Monoclinic ScInZn2Rh2O8 from first principles

ScInZn2Rh2O8 was built from ScZnRhO4 (Imma) by replacing 50% of the Sc by In in an ordered pattern.

How was it computed?
The geometry is from HSE06 (our DFT code, 420 eV cutoff) under symmetry constraints. Single-point runs followed with G0W0@HSE06 (VASP). Values from r2SCAN (our DFT code) follow a separate relaxation.

Computing times, on virtual CPUs of a shared AMD EPYC server
Method | k-points | One run
HSE06 (our DFT code) | 4×4×4 | 61 s on 2 CPUs
r2SCAN (our DFT code) | 6×6×6 | 1.8 min on 1 CPU
r2SCAN+rVV10 (our DFT code) | 6×6×6 | 59 s on 1 CPU
HSEsol (our DFT code) | 3×3×3 | 53 s on 1 CPU
G0W0@HSE06 (VASP) | 2×2×2 | not given
evGW0@PBEsol (VASP) | 2×2×2 | not given
One run is the wall time to compute the 14-atom cell from scratch, at fixed geometry with those k-points, plus any analysis of its bands, orbitals and charges, which differs between methods. Semilocal runs correct the energies, forces and stresses of HSE06 (our DFT code) and HSEsol (our DFT code) for a coarse k-mesh, and a single run's time leaves them out.

The G0W0@HSE06 gap is rough, as its basis and k-mesh aren't fully converged.

Where are the atoms?
The crystal is monoclinic (C2/m). Its primitive cell in POSCAR format:
ScInZn2Rh2O8
1.0
-3.1547 -4.3363 -3.0629
3.0092 -4.2288 3.0629
-3.0092 4.2288 3.0629
O In Sc Zn Rh
8 1 1 2 2
Direct
0.2776 0.2499 0.0277
0.7224 0.7501 0.9723
0.7239 0.2476 0.4763
0.2761 0.7524 0.5237
0.2656 0.2465 0.4909
0.7344 0.7535 0.5091
0.2656 0.7747 0.0191
0.7344 0.2253 0.9809
0 0 0
0.5 0 0.5
0.8717 0.6178 0.2539
0.1283 0.3822 0.7461
0.5 0.5 0.5
0.5 0 0

What does the calculation predict?
Property | HSE06 | G0W0@HSE06 | r2SCAN
Band gap (eV) | 2.60 | 2.93 | 1.13
Formation energy (eV/atom) | −1.742 | n/a | −1.806
Volume per atom (Å³) | 11.55 | n/a | 11.57
Harmonic-mean electron mass (m_e) | n/a | n/a | 0.550

In HSE06 the gap is direct. The self-consistent evGW0@PBEsol in the program VASP gives a band gap of 2.01 eV. VdW-DF2 in the program VASP disagrees on the volume per atom, giving 12.68 Å³.

What is known of its stability?
At 0 K, HSE06 finds no imaginary vibration at the zone centre. Its HSE06 energy of mixing from ScZnRhO4 and InZnRhO4 in the Imma structure is +4 meV/atom.